Relaxed structures: Mo2ReS5Se

Biaxial strain was applied to a sheet of Mo2ReS5Se in its plane. Positive strain is tensile. Only the atoms relaxed in the strained cells.

A sheet of Mo2ReS5Se, relaxed in PBE (VASP):
9
Lattice="8.5115 -0.0302 0 -0.6232 3.2272 0 0 0 16.3482" pbc="T T F"
S 1.818 0.351 6.595
S 7.279 1.406 6.551
S 4.27 2.498 6.579
Re 5.47 1.056 8.067
Mo 2.432 2.143 8.096
Mo 7.851 3.19 8.091
S 7.253 1.401 9.605
S 4.298 2.504 9.562
Se 1.816 0.351 9.8

A sheet of Mo2ReS5Se, -0.8% biaxial strain in its plane, relaxed in PBE (VASP):
9
Lattice="8.4426 -0.0301 0 -0.6182 3.2013 0 0 0 16.3482" pbc="T T F"
S 7.222 1.394 6.538
S 1.802 0.348 6.584
S 4.235 2.478 6.563
Re 5.426 1.048 8.067
Mo 2.416 2.127 8.095
Mo 7.782 3.163 8.091
S 7.196 1.39 9.619
S 4.263 2.484 9.579
Se 1.8 0.348 9.81

A sheet of Mo2ReS5Se, +0.8% biaxial strain in its plane, relaxed in PBE (VASP):
9
Lattice="8.5788 -0.0305 0 -0.6281 3.2529 0 0 0 16.3482" pbc="T T F"
S 1.832 0.354 6.605
S 7.335 1.416 6.561
S 4.306 2.519 6.59
Re 5.513 1.065 8.067
Mo 2.451 2.16 8.097
Mo 7.913 3.215 8.091
S 7.309 1.411 9.596
S 4.333 2.524 9.551
Se 1.83 0.353 9.79

A sheet of Mo2ReS5Se, +1.6% biaxial strain in its plane, relaxed in PBE (VASP):
9
Lattice="8.6469 -0.0308 0 -0.6331 3.2787 0 0 0 16.3482" pbc="T T F"
S 1.846 0.357 6.615
S 7.39 1.427 6.569
S 4.343 2.539 6.599
Re 5.556 1.073 8.068
Mo 2.474 2.178 8.097
Mo 7.972 3.24 8.091
S 4.37 2.544 9.543
S 7.366 1.422 9.587
Se 1.844 0.356 9.779
